Relaxed structures: AuSnSb

In AuSnSb, every Au atom was replaced by Cu, Ag or In. Each began in the structure of AuSnSb, and the atoms and the lattice relaxed within its symmetry.

AuSnSb (P3m1), relaxed in HSEsol:
{"group": "P3m1", "cell": {"a": 4.101, "c": 4.959}, "sites": [["Au", "1a", 0, 0, 0.0006], ["Sb", "1c", "2/3", "1/3", 0.7201], ["Sn", "1b", "1/3", "2/3", 0.293]]}

CuSnSb (P3m1), relaxed in r2SCAN:
{"group": "P3m1", "cell": {"a": 4.113, "c": 4.816}, "sites": [["Cu", "1a", 0, 0, 0.9889], ["Sb", "1c", "2/3", "1/3", 0.7736], ["Sn", "1b", "1/3", "2/3", 0.2513]]}

CuSnSb (P3m1), relaxed in HSE06 (doubtful: it relaxed to a cell whose proportions differ from the given one's by over 8%):
{"group": "P3m1", "cell": {"a": 4.239, "c": 4.593}, "sites": [["Cu", "1a", 0, 0, 0.9733], ["Sb", "1c", "2/3", "1/3", 0.7856], ["Sn", "1b", "1/3", "2/3", 0.2549]]}

CuSnSb (P3m1), relaxed in HSEsol:
{"group": "P3m1", "cell": {"a": 4.118, "c": 4.603}, "sites": [["Cu", "1a", 0, 0, 0.9839], ["Sb", "1c", "2/3", "1/3", 0.7692], ["Sn", "1b", "1/3", "2/3", 0.2606]]}

InSnSb (P3m1), relaxed in PBEsol:
{"group": "P3m1", "cell": {"a": 4.249, "c": 5.445}, "sites": [["In", "1a", 0, 0, 0.9975], ["Sb", "1c", "2/3", "1/3", 0.6615], ["Sn", "1b", "1/3", "2/3", 0.3548]]}

InSnSb (P3m1), held on the lattice of AuSnSb, relaxed in PBEsol:
{"group": "P3m1", "cell": {"a": 4.111, "c": 4.996}, "sites": [["In", "1a", 0, 0, 0.0023], ["Sb", "1c", "2/3", "1/3", 0.6716], ["Sn", "1b", "1/3", "2/3", 0.3399]]}

InSnSb (P3m1), held on the lattice of AuSnSb, relaxed in r2SCAN:
{"group": "P3m1", "cell": {"a": 4.128, "c": 5.062}, "sites": [["In", "1a", 0, 0, 0.0016], ["Sb", "1c", "2/3", "1/3", 0.6696], ["Sn", "1b", "1/3", "2/3", 0.3425]]}

InSnSb (P3m1), held on the lattice of AuSnSb, relaxed in HSE06:
{"group": "P3m1", "cell": {"a": 4.15, "c": 4.999}, "sites": [["In", "1a", 0, 0, 0.0012], ["Sb", "1c", "2/3", "1/3", 0.6693], ["Sn", "1b", "1/3", "2/3", 0.3433]]}

InSnSb (P3m1), held on the lattice of AuSnSb, relaxed in HSEsol:
{"group": "P3m1", "cell": {"a": 4.102, "c": 4.958}, "sites": [["In", "1a", 0, 0, 0.0019], ["Sb", "1c", "2/3", "1/3", 0.6704], ["Sn", "1b", "1/3", "2/3", 0.3415]]}
